Computed properties of Ca2BiTaO6 (Pmm2)

This crystal was built from Pb2BiTaO6 (Pmm2; itself made from PbTiO3 by substitution) by replacing Pb by Ba, then replacing Ba by Ca.

We optimised the atoms and lattice with plane-wave PBE in VASP, keeping the symmetry. We then ran G0W0@PBE (VASP) on the result. For comparison we relaxed it with the machine-learned potential SevenNet-0.

Computing times, on virtual CPUs of a shared server
Method | k-points | One run
PBE (VASP) | 6×3×4 | not given
mBJ (VASP) | 6×3×4 | not given
HSE06@PBE (GPAW) | 3×2×2 | 2 min on 2 CPUs
G0W0@PBE (VASP) | 3×1×2 | not given
SevenNet-0 | n/a | under 1 s on 1 CPU
One run is the wall time to compute the 10-atom cell from scratch, at fixed geometry with those k-points, plus any analysis of its bands, orbitals and charges, which differs between methods.

A machine-learned potential finds that this structure, once disturbed, distorts and gains at least 104 meV per atom. The G0W0@PBE k-mesh misses a band edge, which was reached by a step of 0.51 eV along the PBE bands. Spin-orbit coupling is left out of the properties listed below, though the crystal holds Bi.

Band gap (eV): PBE gives 1.72, G0W0@PBE gives 2.51
Formation energy (eV/atom): PBE gives −2.408, SevenNet-0 gives −2.446
Volume per atom (Å³): PBE gives 17.12, SevenNet-0 gives 16.79
Harmonic-mean electron mass (m_e): PBE gives 2.458

In PBE the gap is indirect; the valence edge is mainly O p; the conduction edge is mainly O p and Bi p.

At 0 K, PBE finds it unstable, with imaginary vibration at the zone centre (down to 135i cm⁻¹).

data_Ca2BiTaO6
_symmetry_space_group_name_H-M 'Pmm2'
_symmetry_Int_Tables_number 25
_cell_length_a 3.922
_cell_length_b 7.905
_cell_length_c 5.522
_cell_angle_alpha 90
_cell_angle_beta 90
_cell_angle_gamma 90
loop_
_atom_site_label
_atom_site_fract_x
_atom_site_fract_y
_atom_site_fract_z
O1 0.5 0.2279 0.5633
O2 0 0 0.5272
O3 0.5 0 0.1006
O4 0 0.5 0.5422
O5 0.5 0.5 0.9564
Ta1 0.5 0 0.4316
Ca1 0 0.2788 0.7895
Bi1 0.5 0.5 0.3559